Computed properties of ReNi2 (Cmcm)

This crystal was derived from WNi2 (Cmcm) by replacing W by Re.

Method
We optimised the atoms and lattice with plane-wave r2SCAN in our DFT code, keeping the symmetry. For comparison we relaxed it with the hybrid HSE06 (our DFT code), PBEsol (our DFT code) and the machine-learned potential SevenNet-0.

Computing times, on virtual CPUs of a shared AMD EPYC server
Method | k-points | One run
r2SCAN (our DFT code) | 10×10×9 | 1.7 min on 1 CPU
PBEsol (our DFT code) | 10×10×9 | 64 s on 1 CPU
mBEEF (VASP) | 10×10×9 | not given
r2SCAN+rVV10 (our DFT code) | 10×10×9 | 43 s on 1 CPU
HISS (our DFT code) | 8×8×7 | 1.7 min on 4 CPUs
HSE06 (our DFT code) | 8×8×7 | 67 s on 4 CPUs
SevenNet-0 | n/a | under 1 s on 1 CPU
PBEsol+DMFT (w2dynamics) | 10×12×12 | not given
One run is the wall time to compute the 6-atom cell from scratch, at fixed geometry with those k-points, plus any analysis of its bands, orbitals and charges, which differs between methods. DMFT's k-points and times are for primitive cells, which can have fewer atoms, and one run covers its bands and all the iterations of its loop.

The properties listed below are for a state with no moment on Ni. HSE06 tends to make a metal's bands too wide and its moments too large, so a GGA is often nearer to measurement. The density of states is a broadened average over interpolated bands, and can be 20% or more from the value at the Fermi level itself.

Structure
The crystal is orthorhombic (Cmcm). Its primitive cell in JSON:
{"lattice_angstrom": [[3.7917, -2.2125, 0.0], [3.7917, 2.2125, 0.0], [0.0, 0.0, 4.205]], "species": ["Ni", "Ni", "Ni", "Ni", "Re", "Re"], "fractional": [[0.5053, 0.8349, 0.25], [0.4947, 0.1651, 0.75], [0.8349, 0.5053, 0.75], [0.1651, 0.4947, 0.25], [0.8292, 0.1708, 0.25], [0.1708, 0.8292, 0.75]]}

Stability
At 0 K, r2SCAN finds no imaginary vibration at the zone centre.

Properties
Formation energy (eV/atom): r2SCAN gives −0.019, HSE06 gives 0.080, PBEsol gives −0.062, SevenNet-0 gives −0.082
Volume per atom (Å³): r2SCAN gives 11.76, HSE06 gives 11.66, PBEsol gives 11.67, SevenNet-0 gives 12.15
Bulk modulus (GPa): PBEsol gives 299, SevenNet-0 gives 267
Density of states at E_F (states/eV per atom): r2SCAN gives 0.68, HSE06 gives 0.38, PBEsol gives 0.74
Shear modulus (GPa): PBEsol gives 118, SevenNet-0 gives 52
Debye temperature from elasticity (K): PBEsol gives 421, SevenNet-0 gives 285

It has no band gap in r2SCAN, and the states at the Fermi level are mainly Ni d and Re d. It has none in HISS or HSE06 either. Dynamical mean-field theory (PBEsol+DMFT in w2dynamics; U = 8.5 eV and J = 0.93 eV on Ni d) describes the paramagnet at 600 K. Such results depend on U and J. The paramagnet is a Fermi liquid. It has a mass enhancement of 1.2 and no large unscreened d moment.